Cs2NaAgF6 (Fm-3m)

This crystal was derived from Cs2KAgF6 (Fm-3m) by replacing K by Na.

Method
The geometry is from r2SCAN (VASP, 520 eV cutoff) under symmetry constraints. Values from PBEsol (GPAW), the machine-learned potential PET-MAD-S 1.6 and WC (Quantum ESPRESSO) follow a separate relaxation.

Computing times, on virtual CPUs of a shared server
Method | k-points | One run
r2SCAN (VASP) | 6×6×6 | not given
r2SCAN (GPAW) | 6×6×6 | 2.3 min on 2 CPUs
PBEsol (GPAW) | 6×6×6 | 96 s on 2 CPUs
WC (Quantum ESPRESSO) | 6×6×6 | not given
rSCAN (GPAW) | 6×6×6 | 2.7 min on 2 CPUs
PET-MAD-S 1.6 | n/a | under 1 s on 1 CPU
One run is the wall time to compute the 10-atom cell from scratch, at fixed geometry with those k-points, plus any analysis of its bands, orbitals and charges, which differs between methods.

The density of states is a broadened average over interpolated bands, and can be 20% or more from the value at the Fermi level itself.

Properties
Property | Method and value
Formation energy (eV/atom) | r2SCAN gives −2.325, PBEsol gives −2.107, PET-MAD-S 1.6 gives −2.330, WC gives −2.131
Volume per atom (Å³) | r2SCAN gives 17.23, PBEsol gives 17.20, PET-MAD-S 1.6 gives 17.40, WC gives 17.26
Density of states at E_F (states/eV per atom) | r2SCAN gives 0.95, PBEsol gives 0.93, WC gives 0.94
Highest phonon at Γ (cm⁻¹) | PBEsol gives 426, PET-MAD-S 1.6 gives 407

It has no band gap in r2SCAN, and the states at the Fermi level are mainly Ag d and F p.

Stability
At 0 K, PBEsol finds it unstable, with imaginary vibration at the zone centre (down to 80i cm⁻¹).

Structure
The crystal is cubic, Fm-3m (No. 225), with a = 8.833 Å. Its sites are F 24e (0, 0, 0.238); Na 4b (0, 0, 1/2); Ag 4a (0, 0, 0); Cs 8c (1/4, 1/4, 1/4).